Crystal record: Ti3CrN4 (C2/m)

The starting structure is that of TiN (Fm-3m), with 1/4 of the Ti replaced by Cr in one ordered arrangement.

Method
The DFT code relaxed the cell in PBEsol, with the DFT code's soft PAW datasets, plane waves to 420 eV, Gaussian smearing of 0.1 eV. That geometry also served for r2SCAN. A copy was also relaxed with the machine-learned potential SevenNet-0.

Computing times, on virtual CPUs of a shared Intel Xeon (Granite Rapids) server
Method | k-points | One run
PBEsol | 13×13×8 | 59 s on 12 CPUs
r2SCAN | 13×13×8 | 1.9 min on 6 CPUs
SevenNet-0 | n/a | under 1 s on 1 CPU
One run is the wall time to compute the 8-atom cell from scratch, at fixed geometry with those k-points, plus any analysis of its bands, orbitals and charges, which differs between methods.

The density of states is a broadened average over interpolated bands, and can be 20% or more from the value at the Fermi level itself. Bulk Ti3CrN4 was computed with parallel spins. At its relaxed geometry under PBEsol, the lower of two antiparallel starts ends within 15 meV per magnetic atom, so the true order is left open.

Properties
Formation energy (eV/atom): PBEsol gives −1.576, SevenNet-0 gives −1.431
Spin moment per atom (μB): PBEsol gives 0.13, r2SCAN gives 0.17
Volume per atom (Å³): PBEsol gives 9.03, SevenNet-0 gives 9.38
Bulk modulus (GPa): SevenNet-0 gives 236
Density of states at E_F (states/eV per atom): PBEsol gives 0.36, r2SCAN gives 0.43

It has no band gap in PBEsol, and the states at the Fermi level are mainly Ti d and Cr d.

Stability
At 0 K, SevenNet-0 finds no imaginary vibration in a supercell of 64 atoms.

Structure
data_Ti3CrN4
_symmetry_space_group_name_H-M 'C2/m'
_symmetry_Int_Tables_number 12
_cell_length_a 9.704
_cell_length_b 2.963
_cell_length_c 5.1
_cell_angle_alpha 90
_cell_angle_beta 100.06
_cell_angle_gamma 90
loop_
_atom_site_label
_atom_site_fract_x
_atom_site_fract_y
_atom_site_fract_z
N1 0.1226 0 0.8756
N2 0.6248 0 0.3745
Ti1 0.2428 0 0.2429
Ti2 0 0 0.5
Cr1 0 0.5 0